Relaxed structures: SrAuSi3

In SrAuSi3, one Au atom in 5 was replaced by Pd, Ag or In. All runs used one cell of 25 atoms, in which the atoms and the lattice relaxed.

SrAuSi3 (I4mm), relaxed in PBEsol (VASP):
{"group": "I4mm", "cell": {"a": 4.388, "c": 9.881}, "sites": [["Au", "2a", 0, 0, 0.6325], ["Si", "2a", 0, 0, 0.3804], ["Si", "4b", 0, 0.5, 0.2557], ["Sr", "2a", 0, 0, 0.9982]]}

Pd substituting for Au in SrAuSi3 (I4mm), 1 in 5, relaxed in PBEsol (VASP):
{"group": "I4", "cell": {"a": 9.761, "c": 9.901}, "sites": [["Au", "8c", 0.1009, 0.3007, 0.5327], ["Pd", "2a", 0, 0, 0.0353], ["Si", "2a", 0, 0, 0.7878], ["Si", "4b", 0, 0.5, 0.1561], ["Si", "8c", 0.097, 0.8056, 0.1524], ["Si", "8c", 0.0993, 0.801, 0.6562], ["Si", "8c", 0.1004, 0.3002, 0.2814], ["Sr", "2a", 0, 0, 0.3981], ["Sr", "8c", 0.1015, 0.3002, 0.897]]}

Ag substituting for Au in SrAuSi3 (I4mm), 1 in 5, relaxed in PBEsol (VASP):
{"group": "I4", "cell": {"a": 9.802, "c": 9.923}, "sites": [["Ag", "2a", 0, 0, 0.0291], ["Au", "8c", 0.1, 0.3006, 0.5323], ["Si", "2a", 0, 0, 0.7756], ["Si", "4b", 0, 0.5, 0.1563], ["Si", "8c", 0.0996, 0.7998, 0.1569], ["Si", "8c", 0.1001, 0.3002, 0.2813], ["Si", "8c", 0.101, 0.7985, 0.655], ["Sr", "2a", 0, 0, 0.4005], ["Sr", "8c", 0.1001, 0.2996, 0.8981]]}

In substituting for Au in SrAuSi3 (I4mm), 1 in 5, relaxed in PBEsol (VASP):
{"group": "I4", "cell": {"a": 9.981, "c": 9.776}, "sites": [["Au", "8c", 0.0977, 0.7013, 0.2672], ["In", "2a", 0, 0, 0.7716], ["Si", "2a", 0, 0, 0.0408], ["Si", "4b", 0, 0.5, 0.1444], ["Si", "8c", 0.0991, 0.7004, 0.523], ["Si", "8c", 0.1028, 0.2031, 0.1448], ["Si", "8c", 0.1055, 0.2095, 0.638], ["Sr", "2a", 0, 0, 0.3983], ["Sr", "8c", 0.0972, 0.6979, 0.8991]]}
